Relaxed structures: BaAuO2

Films of BaAuO2 with (11-20) faces were cut to different thicknesses. Each has the bulk's composition, and bare surfaces. Indices refer to the conventional cell of the ordered crystal (R-3m). The in-plane lattice was held at the bulk's, and all atoms relaxed.

BaAuO2 (R-3m), relaxed in PBEsol (VASP):
{"group": "R-3m", "cell": {"a": 4.18, "c": 17.907}, "sites": [["Au", "3b", 0, 0, 0.5], ["Ba", "3a", 0, 0, 0], ["O", "6c", 0, 0, 0.3935]]}

The (11-20) surface of BaAuO2 (R-3m), 4.2 Å film, relaxed in r2SCAN (VASP):
8
Lattice="6.4991 0.0079 0 -2.7509 6.7755 0 0 0 15.1034" pbc="T T F"
Au 3.25 0.004 6.569
O 4.944 0.876 6.565
O -1.196 5.907 6.565
Ba -1.375 3.388 6.767
Ba 0 0 8.337
O 0.18 2.519 8.539
Au 1.874 3.392 8.535
O 3.568 4.264 8.539

The (11-20) surface of BaAuO2 (R-3m), 4.2 Å film, relaxed in PBEsol (VASP):
8
Lattice="6.4384 0.0098 0 -2.7232 6.7071 0 0 0 15.1034" pbc="T T F"
Au 3.219 0.005 6.576
O 4.906 0.872 6.571
O -1.191 5.845 6.571
Ba -1.362 3.354 6.78
Ba 0 0 8.323
O 0.171 2.491 8.532
Au 1.858 3.358 8.527
O 3.545 4.226 8.532

The (11-20) surface of BaAuO2 (R-3m), 6.3 Å film, relaxed in r2SCAN (VASP):
12
Lattice="6.4991 0.0079 0 -2.7509 6.7755 0 0 0 17.2068" pbc="T T F"
Au 3.25 0.004 6.623
O 4.936 0.854 6.614
Ba -1.375 3.388 6.637
O -1.188 5.929 6.614
Ba 0 0 8.603
O 0.04 2.715 8.603
Au 1.874 3.392 8.603
O 3.708 4.068 8.603
Au 3.25 0.004 10.584
O 4.936 0.854 10.592
Ba -1.375 3.388 10.57
O -1.188 5.929 10.592

The (11-20) surface of BaAuO2 (R-3m), 6.3 Å film, relaxed in PBEsol (VASP):
12
Lattice="6.4384 0.0098 0 -2.7232 6.7071 0 0 0 17.2068" pbc="T T F"
Au 3.219 0.005 6.645
O 4.902 0.849 6.633
O -1.186 5.868 6.633
Ba -1.362 3.354 6.657
Ba 0 0 8.603
O 0.033 2.684 8.603
Au 1.858 3.358 8.603
O 3.682 4.033 8.603
Ba -1.362 3.354 10.55
Au 3.219 0.005 10.561
O 4.902 0.849 10.573
O -1.186 5.868 10.573

The (11-20) surface of BaAuO2 (R-3m), 8.4 Å film, relaxed in r2SCAN (VASP):
16
Lattice="6.4991 0.0079 0 -2.7509 6.7755 0 0 0 19.3102" pbc="T T F"
Au 3.25 0.004 6.601
O 4.928 0.871 6.59
O -1.18 5.912 6.59
Ba -1.375 3.388 6.668
Ba 0 0 8.551
O 0.071 2.694 8.603
Au 1.874 3.392 8.608
O 3.677 4.089 8.603
Au 3.25 0.004 10.702
O 5.052 0.701 10.707
O -1.304 6.082 10.707
Ba -1.375 3.388 10.759
Ba 0 0 12.642
O 0.195 2.524 12.72
Au 1.874 3.392 12.709
O 3.553 4.259 12.72

The (11-20) surface of BaAuO2 (R-3m), 8.4 Å film, relaxed in PBEsol (VASP):
16
Lattice="6.4384 0.0098 0 -2.7232 6.7071 0 0 0 19.3102" pbc="T T F"
Au 3.219 0.005 6.622
O 4.894 0.867 6.611
O -1.178 5.85 6.611
Ba -1.362 3.354 6.701
Ba 0 0 8.557
O 0.063 2.663 8.617
Au 1.858 3.358 8.619
O 3.652 4.054 8.617
Au 3.219 0.005 10.691
O 5.014 0.7 10.693
O -1.298 6.016 10.693
Ba -1.362 3.354 10.753
Ba 0 0 12.609
O 0.183 2.497 12.7
Au 1.858 3.358 12.688
O 3.532 4.22 12.7
